Relaxed structures: YScAlN3

In YScAlN3, every Al atom was replaced by B, Ga or In. Each began in the structure of YScAlN3, and the atoms and the lattice relaxed within its symmetry.

YScBN3 (Pm), unstable to distortion according to a learned potential, relaxed in PBE (VASP):
{"group": "Pm", "cell": {"a": 5.826, "b": 3.0, "c": 9.213, "beta": 103.4}, "sites": [["B", "1a", 0.0414, 0, 0.8825], ["B", "1b", 0.9089, 0.5, 0.1428], ["N", "1a", 0.0009, 0, 0.5699], ["N", "1a", 0.2938, 0, 0.9047], ["N", "1a", 0.7685, 0, 0.1419], ["N", "1b", 0.1617, 0.5, 0.1845], ["N", "1b", 0.4186, 0.5, 0.5385], ["N", "1b", 0.9106, 0.5, 0.8432], ["Sc", "1b", 0.1943, 0.5, 0.6934], ["Sc", "1b", 0.4363, 0.5, 0.0689], ["Y", "1a", 0.1795, 0, 0.3803], ["Y", "1a", 0.6853, 0, 0.6495]]}

YScGaN3 (Pm), relaxed in PBE (VASP):
{"group": "Pm", "cell": {"a": 5.758, "b": 3.216, "c": 7.979, "beta": 93.93}, "sites": [["Ga", "1a", 0.031, 0, 0.9866], ["Ga", "1b", 0.8568, 0.5, 0.3129], ["N", "1a", 0.3311, 0, 0.8438], ["N", "1a", 0.6659, 0, 0.1772], ["N", "1a", 0.9813, 0, 0.4898], ["N", "1b", 0.14, 0.5, 0.1503], ["N", "1b", 0.4531, 0.5, 0.5199], ["N", "1b", 0.8439, 0.5, 0.8485], ["Sc", "1b", 0.1721, 0.5, 0.6724], ["Sc", "1b", 0.5319, 0.5, 0.0048], ["Y", "1a", 0.3206, 0, 0.3289], ["Y", "1a", 0.6722, 0, 0.6648]]}

YScInN3 (Pm), relaxed in PBE (VASP):
{"group": "Pm", "cell": {"a": 5.753, "b": 3.356, "c": 8.174, "beta": 90.8}, "sites": [["In", "1a", 0.0031, 0, 0.9954], ["In", "1b", 0.8296, 0.5, 0.3319], ["N", "1a", 0.0093, 0, 0.5114], ["N", "1a", 0.3398, 0, 0.8352], ["N", "1a", 0.6622, 0, 0.1603], ["N", "1b", 0.1696, 0.5, 0.159], ["N", "1b", 0.4824, 0.5, 0.5064], ["N", "1b", 0.8327, 0.5, 0.8348], ["Sc", "1b", 0.172, 0.5, 0.6692], ["Sc", "1b", 0.5037, 0.5, 0.9977], ["Y", "1a", 0.325, 0, 0.3297], ["Y", "1a", 0.6707, 0, 0.669]]}

YScGaN3 (Pm), held on the lattice of YScAlN3, relaxed in r2SCAN (VASP):
{"group": "Pm", "cell": {"a": 5.621, "b": 3.166, "c": 7.845, "beta": 92.01}, "sites": [["Ga", "1a", 0.0132, 0, 0.9945], ["Ga", "1b", 0.8569, 0.5, 0.3149], ["N", "1a", 0.3283, 0, 0.8442], ["N", "1a", 0.6816, 0, 0.1721], ["N", "1a", 0.9847, 0, 0.4887], ["N", "1b", 0.1447, 0.5, 0.1496], ["N", "1b", 0.4617, 0.5, 0.5156], ["N", "1b", 0.8441, 0.5, 0.8494], ["Sc", "1b", 0.168, 0.5, 0.674], ["Sc", "1b", 0.5192, 0.5, 0.0033], ["Y", "1a", 0.3267, 0, 0.3279], ["Y", "1a", 0.671, 0, 0.666]]}

YScGaN3 (Pm), held on the lattice of YScAlN3, relaxed in PBE (VASP):
{"group": "Pm", "cell": {"a": 5.645, "b": 3.18, "c": 7.876, "beta": 92.14}, "sites": [["Ga", "1a", 0.015, 0, 0.9936], ["Ga", "1b", 0.8539, 0.5, 0.3165], ["N", "1a", 0.3306, 0, 0.8433], ["N", "1a", 0.6778, 0, 0.1724], ["N", "1a", 0.9857, 0, 0.4906], ["N", "1b", 0.1452, 0.5, 0.1495], ["N", "1b", 0.4615, 0.5, 0.5152], ["N", "1b", 0.8433, 0.5, 0.8481], ["Sc", "1b", 0.1699, 0.5, 0.6742], ["Sc", "1b", 0.5215, 0.5, 0.0032], ["Y", "1a", 0.3243, 0, 0.3278], ["Y", "1a", 0.6713, 0, 0.6657]]}
